LaInS3 (Cmc21)

LaInS3 was built from ScInS3 (Cmc21) by replacing Sc by La.

We optimised the atoms and lattice with plane-wave r2SCAN+D3(BJ) in VASP, keeping the symmetry. We then ran the hybrid HSE06+D3(BJ) (VASP) on the result. For comparison we relaxed it with rev-vdW-DF2 (VASP).

Computing times, on virtual CPUs of a shared AMD EPYC server
Method | k-points | One run
r2SCAN+D3(BJ) (VASP) | 7×4×7 | 8.8 min on 2 CPUs
rev-vdW-DF2 (VASP) | 7×4×7 | 2.7 min on 4 CPUs
r2SCAN (VASP) | 7×4×7 | 14 min on 2 CPUs
HSE06+D3(BJ) (VASP) | 4×3×4 | 23 min on 16 CPUs
One run is the wall time to compute the 10-atom cell from scratch, at fixed geometry with those k-points, plus any analysis of its bands, orbitals and charges, which differs between methods. Semilocal runs correct the energies, forces and stresses of HSE06+D3(BJ) (VASP) for a coarse k-mesh, and a single run's time leaves them out.

The formation energy's elemental references include the S8 molecule. Optical values are for the mean permittivity over polarisations, from direct transitions, broadened by 0.1 eV or more, and lack excitons, local fields and phonons. They have a k-mesh of their own (10×6×10), which can leave them a few per cent off. For HSE06+D3(BJ) they come from the transitions of r2SCAN+D3(BJ), all moved by the difference between the direct gaps, which can jump by a few tenths of an eV where that gap changes its k-point or its bands. The onset of absorption is not the band gap. In tests on known crystals, it was typically 23% too low in PBEsol and 8% too low in r2SCAN, but 9% too high with the hybrid HSE06. The HSE06+D3(BJ) k-mesh is coarse, which can put its gap about 0.05 eV off.

The crystal is orthorhombic, Cmc21 (No. 36), with a = 4.210 Å, b = 19.797 Å, c = 6.764 Å. Its sites are S 4a (0, 0.0523, 0.279), 4a (0, 0.7130, 0.257), 4a (0, 0.3949, 0.284); La 4a (0, 0.1653, 0.996); In 4a (0, 0.5982, 0.428).

Property | Method and value
Band gap (eV) | r2SCAN+D3(BJ) gives 2.10, HSE06+D3(BJ) gives 2.65, rev-vdW-DF2 gives 1.59
Formation energy (eV/atom) | r2SCAN+D3(BJ) gives −1.616, rev-vdW-DF2 gives −1.418
Volume per atom (Å³) | r2SCAN+D3(BJ) gives 28.19, rev-vdW-DF2 gives 28.22
Onset of strong absorption (10 per μm), in eV | r2SCAN+D3(BJ) gives 3.30, HSE06+D3(BJ) gives 3.77, rev-vdW-DF2 gives 2.73

In r2SCAN+D3(BJ) the gap is direct; the valence edge is mainly S p. The machine-learned potential PET-OMAD-S+D3(BJ) disagrees on the volume per atom, giving 26.08 Å³.

At 0 K, the machine-learned potential PET-OMAD-S+D3(BJ) finds a vibration that is very soft or unstable.